Relaxed structures: Ta2NbC3

One point defect at a time was put into Ta2NbC3: Nb vacancy; Ta-on-Nb antisite. The perfect cell has 24 atoms. Its lattice was held, and the atoms relaxed.

A neutral Nb vacancy in Ta2NbC3 (P-3m1), 24-atom cell, relaxed in LDA (GPAW):
{"group": "P-3m1", "cell": {"a": 6.237, "c": 7.644}, "sites": [["C", "1b", 0, 0, 0.5], ["C", "2d", "1/3", "2/3", 0.8327], ["C", "3f", 0, 0.5, 0.5], ["C", "6i", 0.1692, 0.3383, 0.1703], ["Nb", "3e", 0, 0.5, 0], ["Ta", "2d", "1/3", "2/3", 0.3455], ["Ta", "6i", 0.1635, 0.327, 0.676]]}

A neutral Ta-on-Nb antisite in Ta2NbC3 (P-3m1), 24-atom cell, relaxed in LDA (GPAW):
{"group": "P-3m1", "cell": {"a": 6.237, "c": 7.644}, "sites": [["C", "1b", 0, 0, 0.5], ["C", "2d", "1/3", "2/3", 0.8315], ["C", "3f", 0, 0.5, 0.5], ["C", "6i", 0.1658, 0.3316, 0.1679], ["Nb", "3e", 0, 0.5, 0], ["Ta", "1a", 0, 0, 0], ["Ta", "2d", "1/3", "2/3", 0.3309], ["Ta", "6i", 0.1671, 0.3343, 0.6671]]}
